Relaxed structures: Cu2CdSnO4

Biaxial strain was applied to Cu2CdSnO4 in the (0001) plane. Positive strain is tensile. The atoms and the rest of the lattice relaxed, so that the only stress is the imposed one.

Cu2CdSnO4 (P-3m1), +1.2% biaxial strain in the (0001) plane, spin-polarized, relaxed in PBEsol (VASP):
{"group": "P-3m1", "cell": {"a": 3.452, "c": 11.386}, "sites": [["Cd", "1b", 0, 0, 0.5], ["Cu", "2d", "1/3", "2/3", 0.2492], ["O", "2d", "1/3", "2/3", 0.0871], ["O", "2d", "1/3", "2/3", 0.4031], ["Sn", "1a", 0, 0, 0]]}

Cu2CdSnO4 (P-3m1), +2.4% biaxial strain in the (0001) plane, spin-polarized, relaxed in PBEsol (VASP):
{"group": "P-3m1", "cell": {"a": 3.493, "c": 11.285}, "sites": [["Cd", "1b", 0, 0, 0.5], ["Cu", "2d", "1/3", "2/3", 0.2491], ["O", "2d", "1/3", "2/3", 0.0861], ["O", "2d", "1/3", "2/3", 0.4043], ["Sn", "1a", 0, 0, 0]]}

Cu2CdSnO4 (P-3m1), +3.6% biaxial strain in the (0001) plane, spin-polarized, relaxed in PBEsol (VASP):
{"group": "P-3m1", "cell": {"a": 3.534, "c": 11.186}, "sites": [["Cd", "1b", 0, 0, 0.5], ["Cu", "2d", "1/3", "2/3", 0.249], ["O", "2d", "1/3", "2/3", 0.0851], ["O", "2d", "1/3", "2/3", 0.4055], ["Sn", "1a", 0, 0, 0]]}

Cu2CdSnO4 (P-3m1), +3.6% biaxial strain in the (0001) plane, other dimensions held, spin-polarized, relaxed in PBEsol (VASP):
{"group": "P-3m1", "cell": {"a": 3.534, "c": 11.489}, "sites": [["Cd", "1b", 0, 0, 0.5], ["Cu", "2d", "1/3", "2/3", 0.2493], ["O", "2d", "1/3", "2/3", 0.0876], ["O", "2d", "1/3", "2/3", 0.403], ["Sn", "1a", 0, 0, 0]]}
